Relaxed structures: ZnAl2O4

Biaxial strain was applied to ZnAl2O4 in the (001) plane. Positive strain is tensile. The atoms and the rest of the lattice relaxed, so that the only stress is the imposed one.

ZnAl2O4 (Fd-3m), -3% biaxial strain in the (001) plane, relaxed in PBE (VASP):
{"group": "I4_1/amd", "origin": 2, "cell": {"a": 5.609, "c": 8.442}, "sites": [["Al", "8d", 0, 0, 0.5], ["O", "16h", 0, 0.0234, 0.2687], ["Zn", "4a", 0, 0.25, 0.875]]}

ZnAl2O4 (Fd-3m), -1.5% biaxial strain in the (001) plane, relaxed in PBE (VASP):
{"group": "I4_1/amd", "origin": 2, "cell": {"a": 5.695, "c": 8.309}, "sites": [["Al", "8d", 0, 0, 0.5], ["O", "16h", 0, 0.0262, 0.2666], ["Zn", "4a", 0, 0.25, 0.875]]}

ZnAl2O4 (Fd-3m), +1.5% biaxial strain in the (001) plane, relaxed in PBE (VASP):
{"group": "I4_1/amd", "origin": 2, "cell": {"a": 5.869, "c": 8.048}, "sites": [["Al", "8d", 0, 0, 0.5], ["O", "16h", 0, 0.0314, 0.2623], ["Zn", "4a", 0, 0.25, 0.875]]}

ZnAl2O4 (Fd-3m), +3% biaxial strain in the (001) plane, relaxed in PBE (VASP):
{"group": "I4_1/amd", "origin": 2, "cell": {"a": 5.956, "c": 7.919}, "sites": [["Al", "8d", 0, 0, 0.5], ["O", "16h", 0, 0.0336, 0.2601], ["Zn", "4a", 0, 0.25, 0.875]]}

ZnAl2O4 (Fd-3m), +3% biaxial strain in the (001) plane, other dimensions held, relaxed in PBE (VASP):
{"group": "I4_1/amd", "origin": 2, "cell": {"a": 5.956, "c": 8.177}, "sites": [["Al", "8d", 0, 0, 0.5], ["O", "16h", 0, 0.0318, 0.2632], ["Zn", "4a", 0, 0.25, 0.875]]}
